Relaxed structures: KYCd2Cl8

In KYCd2Cl8, every Cd atom was replaced by Zn or Hg. Each began in the structure of KYCd2Cl8, and the atoms and the lattice relaxed within its symmetry.

KYHg2Cl8 (Cm), held on the lattice of KYCd2Cl8, relaxed in PBEsol (Quantum ESPRESSO):
{"group": "Cm", "cell": {"a": 19.63, "b": 4.889, "c": 6.778, "beta": 90.69}, "sites": [["Cl", "2a", 0.049, 0, 0.9551], ["Cl", "2a", 0.113, 0.5, 0.5899], ["Cl", "2a", 0.1812, 0, 0.3068], ["Cl", "2a", 0.224, 0, 0.8081], ["Cl", "2a", 0.2852, 0.5, 0.356], ["Cl", "2a", 0.3504, 0.5, 0.7713], ["Cl", "2a", 0.3739, 0, 0.1742], ["Cl", "2a", 0.4632, 0.5, 0.4219], ["Hg", "2a", 0.0798, 0, 0.5785], ["Hg", "2a", 0.424, 0.5, 0.0669], ["K", "2a", 0.1596, 0.5, 0.0336], ["Y", "2a", 0.2967, 0, 0.5035]]}
